SrCuO6Cl (P312)

This crystal was derived from SrCuO6I (P312) by replacing I by Cl.

How was it computed?
HSE06: hybrid DFT (our DFT code), gave the structure
r2SCAN: meta-GGA DFT (our DFT code), relaxed for itself
PBEsol+SOC: plane-wave DFT (VASP), at the HSE06 geometry

Computing times, on virtual CPUs of a shared AMD EPYC server
Method | k-points | One run
HSE06 (our DFT code) | 6×6×5 | 1.8 min on 4 CPUs
r2SCAN (our DFT code) | 6×6×5 | 71 s on 1 CPU
PBEsol+SOC (VASP) | 6×6×5 | not given
SCAN (VASP) | 6×6×5 | not given
HLE17 (VASP) | 6×6×5 | not given
r2SCANh (our DFT code) | 3×3×3 | 1.7 min on 1 CPU
RPA@r2SCAN (VASP) | n/a | not given
PBEsol+DMFT (w2dynamics) | 10×10×8 | not given
One run is the wall time to compute the 9-atom cell from scratch, at fixed geometry with those k-points, plus any analysis of its bands, orbitals and charges, which differs between methods. Semilocal runs correct the energies, forces and stresses of r2SCANh (our DFT code) for a coarse k-mesh, and a single run's time leaves them out. The RPA's time for a cell covers about twenty starts of its program, on the primitive cell and several k-meshes, which count as one run. DMFT's k-points and times are for primitive cells, which can have fewer atoms, and one run covers its bands and all the iterations of its loop.

Bulk SrCuO6Cl was computed with parallel spins. At its relaxed geometry under PBEsol, the lower of two antiparallel starts ends within 15 meV per magnetic atom, so the true order is left open. That test may not hold for HSE06, which finds much larger moments. A review of the runs doubts the band gap from PBEsol+DMFT (w2dynamics), as the run may have ended in a false, metastable or unconverged electronic or spin state.

Where are the atoms?
The crystal is trigonal (P312). Its primitive cell in POSCAR format:
SrCuO6Cl
1.0
4.2011 2.4255 0
-4.2011 2.4255 0
0 0 5.2714
O Cu Sr Cl
6 1 1 1
Direct
0.4019 0.0472 0.6819
0.9528 0.3547 0.6819
0.6453 0.5981 0.6819
0.9528 0.5981 0.3181
0.6453 0.0472 0.3181
0.4019 0.3547 0.3181
0.3333 0.6667 0.5
0 0 0
0.6667 0.3333 0.5

What does the calculation predict?
Property | HSE06 | r2SCAN | PBEsol+SOC
Band gap (eV) | 2.55 | 1.07 | 0.39
Formation energy (eV/atom) | −0.402 | −0.588 | n/a
Spin moment per atom (μB) | 0.22 | 0.22 | 0.22
Volume per atom (Å³) | 11.94 | 12.07 | n/a
Harmonic-mean electron mass (m_e) | n/a | 2.354 | n/a
Highest TO phonon at Γ (cm⁻¹) | 731 | 703 | n/a

Dynamical mean-field theory (PBEsol+DMFT in w2dynamics; U = 9.4 eV and J = 0.98 eV on Cu d; a static U of 4 eV on Cl p and 8 eV on O p) describes the paramagnet at 600 K. Such results depend on U and J, and a gap is typically 0.6 eV off. The paramagnet is an insulator, whose states are 32% Cu d just below the gap and 66% just above. It has a gap of about 1.3 eV and unscreened d moments of up to 1.4 μB.

What is known of its stability?
At 0 K, HSE06 finds no imaginary vibration at the zone centre, though the machine-learned potential MACE-MPA-0+D3(BJ) finds it unstable, with imaginary vibration in a supercell of 72 atoms (down to 46i cm⁻¹). The RPA's numerical error is about 5 meV per atom in a crystal with a clear gap and 15 in one without (40 in a magnetic metal), or at times three times that, so it doesn't resolve smaller differences. In RPA@r2SCAN (VASP), at the HSE06 geometry, this crystal's formation energy from the elements is −0.487 eV/atom.